Relaxed structures: Mo2Ru7Co3

In Mo2Ru7Co3, every Mo atom was replaced by Nb or W. Each began in the structure of Mo2Ru7Co3, and the atoms and the lattice relaxed within its symmetry.

Mo2Ru7Co3 (Pm), spin-polarized, relaxed in PBEsol:
{"group": "Pm", "cell": {"a": 4.601, "b": 2.665, "c": 12.577, "beta": 90.14}, "sites": [["Co", "1b", 0.3438, 0.5, 0.2468], ["Co", "1b", 0.6679, 0.5, 0.0815], ["Co", "1b", 0.6746, 0.5, 0.7521], ["Mo", "1a", 0.1648, 0, 0.0852], ["Mo", "1a", 0.1661, 0, 0.413], ["Ru", "1a", 0.1616, 0, 0.7523], ["Ru", "1a", 0.8191, 0, 0.2453], ["Ru", "1a", 0.8233, 0, 0.9183], ["Ru", "1a", 0.8274, 0, 0.5853], ["Ru", "1b", 0.3386, 0.5, 0.5879], ["Ru", "1b", 0.3443, 0.5, 0.916], ["Ru", "1b", 0.6685, 0.5, 0.4165]]}

Nb2Ru7Co3 (Pm), spin-polarized, relaxed in r2SCAN (doubtful):
{"group": "Pm", "cell": {"a": 4.625, "b": 2.746, "c": 12.777, "beta": 90.1}, "sites": [["Co", "1b", 0.3408, 0.5, 0.2481], ["Co", "1b", 0.6735, 0.5, 0.7517], ["Co", "1b", 0.6772, 0.5, 0.079], ["Nb", "1a", 0.171, 0, 0.4126], ["Nb", "1a", 0.1755, 0, 0.0864], ["Ru", "1a", 0.1609, 0, 0.752], ["Ru", "1a", 0.8025, 0, 0.2446], ["Ru", "1a", 0.8222, 0, 0.9165], ["Ru", "1a", 0.8226, 0, 0.5874], ["Ru", "1b", 0.337, 0.5, 0.5911], ["Ru", "1b", 0.3443, 0.5, 0.9113], ["Ru", "1b", 0.6727, 0.5, 0.4193]]}

W2Ru7Co3 (Pm), spin-polarized, relaxed in r2SCAN (doubtful):
{"group": "Pm", "cell": {"a": 4.614, "b": 2.709, "c": 12.663, "beta": 90.21}, "sites": [["Co", "1b", 0.3374, 0.5, 0.2482], ["Co", "1b", 0.672, 0.5, 0.0809], ["Co", "1b", 0.6732, 0.5, 0.7515], ["Ru", "1a", 0.1648, 0, 0.7522], ["Ru", "1a", 0.8165, 0, 0.245], ["Ru", "1a", 0.8264, 0, 0.5853], ["Ru", "1a", 0.828, 0, 0.9187], ["Ru", "1b", 0.3357, 0.5, 0.5869], ["Ru", "1b", 0.345, 0.5, 0.9154], ["Ru", "1b", 0.6683, 0.5, 0.4173], ["W", "1a", 0.1646, 0, 0.4132], ["W", "1a", 0.1682, 0, 0.0855]]}
